Crystal record: RuMoNi2 (Pmm2)

This crystal was built from WMoCu2 (Pmm2; itself made from WIr by substitution) by replacing W by Ru, then replacing Cu by Ni.

We optimised the atoms and lattice with plane-wave PBE in VASP, keeping the symmetry. For comparison we relaxed it with the machine-learned potential PET-OMat-S.

Computing times, on virtual CPUs of a shared server
Method | k-points | One run
PBE (VASP) | 15×10×9 | 3.4 min on 1 CPU
PET-OMat-S | n/a | under 1 s on 1 CPU
One run is the wall time to compute the 4-atom cell from scratch, at fixed geometry with those k-points, plus any analysis of its bands, orbitals and charges, which differs between methods.

The density of states is a broadened average over interpolated bands, and can be 20% or more from the value at the Fermi level itself. The properties listed below are for a state with no moment on Ni. The Fermi velocity is from interpolated bands, which at times puts it 10 to 20% too low.

The crystal is orthorhombic (Pmm2). Its primitive cell in POSCAR format:
RuMoNi2
1.0
2.6751 0 0
0 4.2013 0
0 0 4.5416
Ni Mo Ru
2 1 1
Direct
0.5 0 0.6554
0.5 0.5 0.3479
0 0 0.1637
0 0.5 0.8331

Property | Method and value
Formation energy (eV/atom) | PBE gives −0.010, PET-OMat-S gives −0.004
Volume per atom (Å³) | PBE gives 12.76, PET-OMat-S gives 12.69
Bulk modulus (GPa) | PET-OMat-S gives 243
Density of states at E_F (states/eV per atom) | PBE gives 1.02
Mean Fermi velocity (10⁵ m/s) | PBE gives 2.7

It has no band gap in PBE, and the states at the Fermi level are mainly Ni d and Ru d.

At 0 K, PET-OMat-S finds no imaginary vibration in a supercell of 64 atoms.